Relaxed structures: Zr2FeAl3

One point defect at a time was put into Zr2FeAl3: Fe vacancy; Zr-on-Fe antisite; Al-on-Zr antisite. The perfect cell has 24 atoms. Its lattice was held, and the atoms relaxed.

Zr2FeAl3 (R-3m), spin-polarized, relaxed in r2SCAN:
{"group": "R-3m", "cell": {"a": 5.277, "c": 12.675}, "sites": [["Al", "9d", 0, 0.5, 0.5], ["Fe", "3a", 0, 0, 0], ["Zr", "6c", 0, 0, 0.3734]]}

A neutral Fe vacancy in Zr2FeAl3 (R-3m), 24-atom cell, spin-polarized, relaxed in r2SCAN (doubtful: the result may have an error that comes from the set-up or the analysis):
{"group": "R-3m", "cell": {"a": 10.555, "c": 12.675}, "sites": [["Al", "18g", 0, 0.2487, 0.5], ["Al", "18h", 0.084, 0.1679, 0.1646], ["Fe", "9e", 0, 0.5, 0], ["Zr", "6c", 0, 0, 0.3711], ["Zr", "18h", 0.0072, 0.5036, 0.3753]]}

A neutral Fe vacancy in Zr2FeAl3 (R-3m), 24-atom cell, spin-polarized, relaxed in PBEsol (doubtful: the result may have an error that comes from the set-up or the analysis):
{"group": "R-3m", "cell": {"a": 10.466, "c": 12.452}, "sites": [["Al", "18g", 0, 0.2497, 0.5], ["Al", "18h", 0.084, 0.1679, 0.1662], ["Fe", "9e", 0, 0.5, 0], ["Zr", "6c", 0, 0, 0.3703], ["Zr", "18h", 0.0086, 0.5043, 0.3737]]}

A neutral Zr-on-Fe antisite in Zr2FeAl3 (R-3m), 24-atom cell, spin-polarized, relaxed in r2SCAN (doubtful: the result may have an error that comes from the set-up or the analysis):
{"group": "R-3m", "cell": {"a": 10.555, "c": 12.675}, "sites": [["Al", "18g", 0, 0.2475, 0.5], ["Al", "18h", 0.0859, 0.1718, 0.1767], ["Fe", "9e", 0, 0.5, 0], ["Zr", "3a", 0, 0, 0], ["Zr", "6c", 0, 0, 0.3757], ["Zr", "18h", 0.0035, 0.5017, 0.3731]]}

A neutral Zr-on-Fe antisite in Zr2FeAl3 (R-3m), 24-atom cell, spin-polarized, relaxed in PBEsol (doubtful: the result may have an error that comes from the set-up or the analysis):
{"group": "R-3m", "cell": {"a": 10.466, "c": 12.452}, "sites": [["Al", "18g", 0, 0.248, 0.5], ["Al", "18h", 0.0861, 0.1722, 0.1785], ["Fe", "9e", 0, 0.5, 0], ["Zr", "3a", 0, 0, 0], ["Zr", "6c", 0, 0, 0.3758], ["Zr", "18h", 0.0031, 0.5015, 0.3717]]}

A neutral Al-on-Zr antisite in Zr2FeAl3 (R-3m), 24-atom cell, spin-polarized, relaxed in r2SCAN:
{"group": "R3m", "cell": {"a": 10.555, "c": 12.675}, "sites": [["Al", "3a", 0, 0, 0.3602], ["Al", "9b", 0.0839, 0.1678, 0.1613], ["Al", "9b", 0.1661, 0.083, 0.8311], ["Al", "18c", 0.0788, 0.412, 0.1716], ["Fe", "3a", 0, 0, 0.0001], ["Fe", "9b", 0.0129, 0.5064, 0.0012], ["Zr", "3a", 0, 0, 0.6177], ["Zr", "9b", 0.167, 0.3341, 0.7073], ["Zr", "9b", 0.1716, 0.3432, 0.9631]]}

A neutral Al-on-Zr antisite in Zr2FeAl3 (R-3m), 24-atom cell, spin-polarized, relaxed in PBEsol:
{"group": "R3m", "cell": {"a": 10.466, "c": 12.452}, "sites": [["Al", "3a", 0, 0, 0.3658], ["Al", "9b", 0.0839, 0.1677, 0.1609], ["Al", "9b", 0.1659, 0.0829, 0.8307], ["Al", "18c", 0.0799, 0.4132, 0.1712], ["Fe", "3a", 0, 0, 0.0007], ["Fe", "9b", 0.0153, 0.5077, 0.0005], ["Zr", "3a", 0, 0, 0.6216], ["Zr", "9b", 0.1678, 0.3356, 0.7064], ["Zr", "9b", 0.1723, 0.3447, 0.963]]}
